Co6NiTa2Ti2 (P3m1)

Co6NiTa2Ti2 was derived from Co6NiGe2Si2 (P3m1; itself made from Co7Ge4 by substitution) by replacing Ge by Ta, then replacing Si by Ti.

How was it computed?
The geometry is from r2SCAN (our DFT code, 500 eV cutoff) under symmetry constraints. Values from the hybrid HSE06 (our DFT code) and PBEsol (our DFT code) follow a separate relaxation.

Computing times, on virtual CPUs of a shared Intel Xeon server
Method | k-points | One run
r2SCAN (our DFT code) | 9×9×3 | 2.5 min on 1 CPU
r2SCAN (VASP) | 9×9×3 | not given
PBEsol (our DFT code) | 9×9×3 | 93 s on 1 CPU
r2SCAN+rVV10 (our DFT code) | 9×9×3 | 1.9 min on 1 CPU
HSE06 (our DFT code) | 9×9×3 | 3.8 min on 12 CPUs
One run is the wall time to compute the 11-atom cell from scratch, at fixed geometry with those k-points, plus any analysis of its bands, orbitals and charges, which differs between methods.

The properties listed below are for a state with no moment on Co or Ni. HSE06 tends to make a metal's bands too wide and its moments too large, so a GGA is often nearer to measurement. The density of states is a broadened average over interpolated bands, and can be 20% or more from the value at the Fermi level itself.

What does the calculation predict?
Method | Formation energy (eV/atom) | Volume per atom (Å³) | Density of states within 0.4 eV of E_F (states/eV per atom)
r2SCAN | −0.063 | 12.70 | 0.86
HSE06 | 0.167 | 12.55 | 0.52
PBEsol | −0.213 | 12.55 | 0.92

It has no band gap in r2SCAN. It has none in HSE06 either.

What is known of its stability?
At 0 K, the machine-learned potential MACE-MPA-0 finds no imaginary vibration in a supercell of 44 atoms.

Where are the atoms?
data_Co6NiTa2Ti2
_symmetry_space_group_name_H-M 'P3m1'
_symmetry_Int_Tables_number 156
_cell_length_a 4.04
_cell_length_b 4.04
_cell_length_c 9.884
_cell_angle_alpha 90
_cell_angle_beta 90
_cell_angle_gamma 120
loop_
_atom_site_label
_atom_site_fract_x
_atom_site_fract_y
_atom_site_fract_z
Ti1 0.6667 0.3333 0.748
Ti2 0.3333 0.6667 0.5194
Co1 0 0 0.8797
Co2 0 0 0.1242
Co3 0 0 0.6275
Co4 0.6667 0.3333 0.4779
Co5 0.3333 0.6667 0.7587
Co6 0.3333 0.6667 0.2683
Ni1 0 0 0.3753
Ta1 0.6667 0.3333 0.2218
Ta2 0.3333 0.6667 0.9993